W4Os8GaSn3 (I4/mmm)

This crystal was derived from WRu2Ga (P4/mmm) by replacing Ru by Os, then replacing 75% of the Ga by Sn in an ordered pattern.

The geometry is from PBEsol (Quantum ESPRESSO, 60 Ry cutoff) under symmetry constraints. Values from the machine-learned potential PET-OMAD-S follow a separate relaxation.

Computing times, on virtual CPUs of a shared Intel Xeon server
Method | k-points | One run
PBEsol (Quantum ESPRESSO) | 6×6×6 | 5 min on 16 CPUs
r2SCAN (VASP) | 6×6×6 | not given
PET-OMAD-S | n/a | under 1 s on 1 CPU
One run is the wall time to compute the 16-atom cell from scratch, at fixed geometry with those k-points, plus any analysis of its bands, orbitals and charges, which differs between methods.

A machine-learned potential finds that this structure, once disturbed, distorts and gains at least 5 meV per atom. The density of states is a broadened average over interpolated bands, and can be 20% or more from the value at the Fermi level itself.

Property | PBEsol | PET-OMAD-S
Formation energy (eV/atom) | 0.215 | 0.229
Volume per atom (Å³) | 15.40 | 15.36
Bulk modulus (GPa) | n/a | 266
Density of states within 0.4 eV of E_F (states/eV per atom) | 0.72 | n/a

It has no band gap in PBEsol, and the states at the Fermi level are mainly Os d and W d.

At 0 K, PET-OMAD-S finds it unstable, with imaginary vibration in a supercell of 64 atoms (down to 68i cm⁻¹). In PBEsol it is unstable against its elements.

The crystal is tetragonal (I4/mmm). Its primitive cell in fractional coordinates:
a, b, c = 5.783, 5.783, 8.424 Å; α, β, γ = 110.07°, 69.93°, 90°
Sn 0 0 0.5
Sn 0 0.5 0.5
Sn 0.5 0 0.5
Ga 0.5 0.5 0.5
Os 0.8772 0.1228 0.2401
Os 0.8772 0.6173 0.2401
Os 0.3827 0.1228 0.2401
Os 0.3827 0.6173 0.2401
Os 0.6173 0.3827 0.7599
Os 0.6173 0.8772 0.7599
Os 0.1228 0.3827 0.7599
Os 0.1228 0.8772 0.7599
W 0.2481 0.7519 0.0037
W 0.25 0.25 0
W 0.75 0.75 0
W 0.7519 0.2481 0.9963